Relaxed structures: K2Pb2O3

In K2Pb2O3, a fraction x of the K atoms was replaced by Cs. Every composition used one cell of 14 atoms with 4 of these sites, and the atoms and the lattice relaxed.

K2Pb2O3 (I213), relaxed in vdW-DF3-opt2 (Quantum ESPRESSO):
{"group": "I2_13", "cell": {"a": 8.381}, "sites": [["K", "8a", 0.2233, 0.2233, 0.2233], ["O", "12b", 0, 0.25, 0.9564], ["Pb", "8a", 0.0108, 0.4892, 0.5108]]}

K2Pb2O3 (I213), relaxed in HSE06 (our DFT code):
{"group": "I2_13", "cell": {"a": 8.522}, "sites": [["K", "8a", 0.2275, 0.2275, 0.2275], ["O", "12b", 0, 0.25, 0.9674], ["Pb", "8a", 0.0035, 0.4965, 0.5035]]}

K2Pb2O3 (I213), relaxed in LDA (SIESTA):
{"group": "I2_13", "cell": {"a": 8.208}, "sites": [["K", "8a", 0.2192, 0.2192, 0.2192], ["O", "12b", 0, 0.25, 0.9474], ["Pb", "8a", 0.0162, 0.4838, 0.5162]]}

CsK3Pb4O6 (R3), relaxed in PBEsol (our DFT code):
{"group": "R3", "cell": {"a": 12.168, "c": 7.45}, "sites": [["Cs", "3a", 0, 0, 0.0235], ["K", "9b", 0.0164, 0.484, 0.9873], ["O", "9b", 0.0994, 0.4155, 0.641], ["O", "9b", 0.1801, 0.1057, 0.3596], ["Pb", "3a", 0, 0, 0.5046], ["Pb", "9b", 0.0047, 0.5039, 0.5028]]}

CsK3Pb4O6 (R3), relaxed in r2SCAN+rVV10 (our DFT code):
{"group": "R3", "cell": {"a": 12.095, "c": 7.41}, "sites": [["Cs", "3a", 0, 0, 0.5235], ["K", "9b", 0.0164, 0.4849, 0.4866], ["O", "9b", 0.0976, 0.415, 0.1429], ["O", "9b", 0.1797, 0.1047, 0.8587], ["Pb", "3a", 0, 0, 0.0069], ["Pb", "9b", 0.0053, 0.5053, 0.0016]]}

CsK3Pb4O6 (R3), relaxed in HSE06 (our DFT code):
{"group": "R3", "cell": {"a": 12.357, "c": 7.55}, "sites": [["Cs", "3a", 0, 0, 0.0166], ["K", "9b", 0.0152, 0.4842, 0.989], ["O", "9b", 0.095, 0.4149, 0.6474], ["O", "9b", 0.1771, 0.0986, 0.3541], ["Pb", "3a", 0, 0, 0.4957], ["Pb", "9b", 0.0009, 0.4976, 0.5055]]}

CsK3Pb4O6 (R3), relaxed in LDA (SIESTA):
{"group": "R3", "cell": {"a": 11.889, "c": 7.294}, "sites": [["Cs", "3a", 0, 0, 0.5351], ["K", "9b", 0.0192, 0.4812, 0.4832], ["O", "9b", 0.1057, 0.4168, 0.1325], ["O", "9b", 0.1843, 0.115, 0.8677], ["Pb", "3a", 0, 0, 0.019], ["Pb", "9b", 0.0103, 0.514, 0.9986]]}

CsKPb2O3 (C2), relaxed in PBEsol (our DFT code):
{"group": "C2", "cell": {"a": 12.392, "b": 8.753, "c": 8.748, "beta": 134.6}, "sites": [["Cs", "4c", 0.0074, 0.0099, 0.2469], ["K", "4c", 0.0259, 0.4795, 0.3028], ["O", "2a", 0, 0.2803, 0], ["O", "2b", 0, 0.2333, 0.5], ["O", "4c", 0.2257, 0.7423, 0.4714], ["O", "4c", 0.2339, 0.5046, 0.7591], ["Pb", "4c", 0.2456, 0.2556, 0.7472], ["Pb", "4c", 0.2469, 0.2513, 0.2529]]}

CsKPb2O3 (C2), relaxed in vdW-DF3-opt2 (Quantum ESPRESSO):
{"group": "C2", "cell": {"a": 12.381, "b": 8.743, "c": 8.726, "beta": 134.54}, "sites": [["Cs", "4c", 0.0086, 0.0104, 0.2469], ["K", "4c", 0.0263, 0.4788, 0.3029], ["O", "2a", 0, 0.2849, 0], ["O", "2b", 0, 0.2318, 0.5], ["O", "4c", 0.2228, 0.7404, 0.4678], ["O", "4c", 0.2334, 0.5049, 0.7616], ["Pb", "4c", 0.2471, 0.2536, 0.7517], ["Pb", "4c", 0.249, 0.2536, 0.2532]]}

CsKPb2O3 (C2), relaxed in r2SCAN+rVV10 (our DFT code):
{"group": "C2", "cell": {"a": 12.332, "b": 8.719, "c": 8.692, "beta": 134.58}, "sites": [["Cs", "4c", 0.0072, 0.0088, 0.2472], ["K", "4c", 0.0252, 0.4796, 0.3001], ["O", "2a", 0, 0.2796, 0], ["O", "2b", 0, 0.2371, 0.5], ["O", "4c", 0.2283, 0.7424, 0.4739], ["O", "4c", 0.2347, 0.5042, 0.7574], ["Pb", "4c", 0.2461, 0.2548, 0.749], ["Pb", "4c", 0.2478, 0.2518, 0.2526]]}

CsKPb2O3 (C2), relaxed in HSE06 (our DFT code):
{"group": "C2", "cell": {"a": 12.57, "b": 8.888, "c": 8.911, "beta": 134.71}, "sites": [["Cs", "4c", 0.0042, 0.0079, 0.2469], ["K", "4c", 0.0251, 0.4799, 0.3023], ["O", "2a", 0, 0.27, 0], ["O", "2b", 0, 0.2404, 0.5], ["O", "4c", 0.2353, 0.7466, 0.4821], ["O", "4c", 0.2361, 0.504, 0.7519], ["Pb", "4c", 0.2418, 0.2599, 0.7372], ["Pb", "4c", 0.2425, 0.2465, 0.2525]]}

CsKPb2O3 (C2), relaxed in LDA (SIESTA):
{"group": "C2", "cell": {"a": 12.161, "b": 8.545, "c": 8.546, "beta": 134.51}, "sites": [["Cs", "4c", 0.0124, 0.0138, 0.2465], ["K", "4c", 0.0288, 0.4763, 0.3091], ["O", "2a", 0, 0.2937, 0], ["O", "2b", 0, 0.223, 0.5], ["O", "4c", 0.214, 0.7367, 0.4579], ["O", "4c", 0.2302, 0.506, 0.7682], ["Pb", "4c", 0.2468, 0.7596, 0.7462], ["Pb", "4c", 0.2486, 0.7493, 0.2382]]}

Cs3KPb4O6 (R3), relaxed in PBEsol (our DFT code):
{"group": "R3", "cell": {"a": 12.589, "c": 7.756}, "sites": [["Cs", "9b", 0.0039, 0.4936, 0.9918], ["K", "3a", 0, 0, 0.0521], ["O", "9b", 0.0992, 0.4313, 0.6561], ["O", "9b", 0.17, 0.0942, 0.3393], ["Pb", "3a", 0, 0, 0.486], ["Pb", "9b", 0.1635, 0.34, 0.8334]]}

Cs3KPb4O6 (R3), relaxed in r2SCAN+rVV10 (our DFT code):
{"group": "R3", "cell": {"a": 12.539, "c": 7.717}, "sites": [["Cs", "9b", 0.0031, 0.4943, 0.9932], ["K", "3a", 0, 0, 0.0494], ["O", "9b", 0.0978, 0.4306, 0.6573], ["O", "9b", 0.1689, 0.0916, 0.3376], ["Pb", "3a", 0, 0, 0.4874], ["Pb", "9b", 0.1641, 0.3399, 0.833]]}

Cs3KPb4O6 (R3), relaxed in HSE06 (our DFT code):
{"group": "R3", "cell": {"a": 12.786, "c": 7.876}, "sites": [["Cs", "9b", 0.0026, 0.4952, 0.993], ["K", "3a", 0, 0, 0.0513], ["O", "9b", 0.0006, 0.2415, 0.9943], ["O", "9b", 0.1671, 0.0887, 0.3332], ["Pb", "3a", 0, 0, 0.4766], ["Pb", "9b", 0.16, 0.3426, 0.8369]]}

Cs3KPb4O6 (R3), relaxed in LDA (SIESTA):
{"group": "R3", "cell": {"a": 12.342, "c": 7.596}, "sites": [["Cs", "9b", 0.0064, 0.491, 0.4896], ["K", "3a", 0, 0, 0.5574], ["O", "9b", 0.1089, 0.4396, 0.15], ["O", "9b", 0.1739, 0.1013, 0.8473], ["Pb", "3a", 0, 0, 0.9992], ["Pb", "9b", 0.1683, 0.3369, 0.3275]]}

Cs2Pb2O3 (I213), relaxed in r2SCAN (our DFT code):
{"group": "I2_13", "cell": {"a": 9.125}, "sites": [["Cs", "8a", 0.2434, 0.2434, 0.2434], ["O", "12b", 0, 0.25, 0.9942], ["Pb", "8a", 0.0122, 0.0122, 0.0122]]}

Cs2Pb2O3 (I213), relaxed in PBEsol (our DFT code):
{"group": "I2_13", "cell": {"a": 9.039}, "sites": [["Cs", "8a", 0.2419, 0.2419, 0.2419], ["O", "12b", 0, 0.25, 0.9876], ["Pb", "8a", 0.0099, 0.0099, 0.0099]]}

Cs2Pb2O3 (I213), relaxed in vdW-DF3-opt2 (Quantum ESPRESSO):
{"group": "I2_13", "cell": {"a": 9.052}, "sites": [["Cs", "8a", 0.2418, 0.2418, 0.2418], ["O", "12b", 0, 0.25, 0.9859], ["Pb", "8a", 0.0085, 0.0085, 0.0085]]}

Cs2Pb2O3 (I213), relaxed in r2SCAN+rVV10 (our DFT code):
{"group": "I2_13", "cell": {"a": 9.003}, "sites": [["Cs", "8a", 0.2436, 0.2436, 0.2436], ["O", "12b", 0, 0.25, 0.9911], ["Pb", "8a", 0.0095, 0.0095, 0.0095]]}

Cs2Pb2O3 (I213), relaxed in HSE06 (our DFT code):
{"group": "I2_13", "cell": {"a": 9.179}, "sites": [["Cs", "8a", 0.2437, 0.2437, 0.2437], ["O", "12b", 0, 0.25, 0.9968], ["Pb", "8a", 0.0145, 0.0145, 0.0145]]}

Cs2Pb2O3 (I213), relaxed in LDA (SIESTA):
{"group": "I2_13", "cell": {"a": 8.877}, "sites": [["Cs", "8a", 0.2386, 0.2386, 0.2386], ["O", "12b", 0, 0.25, 0.9762], ["Pb", "8a", 0.004, 0.004, 0.004]]}
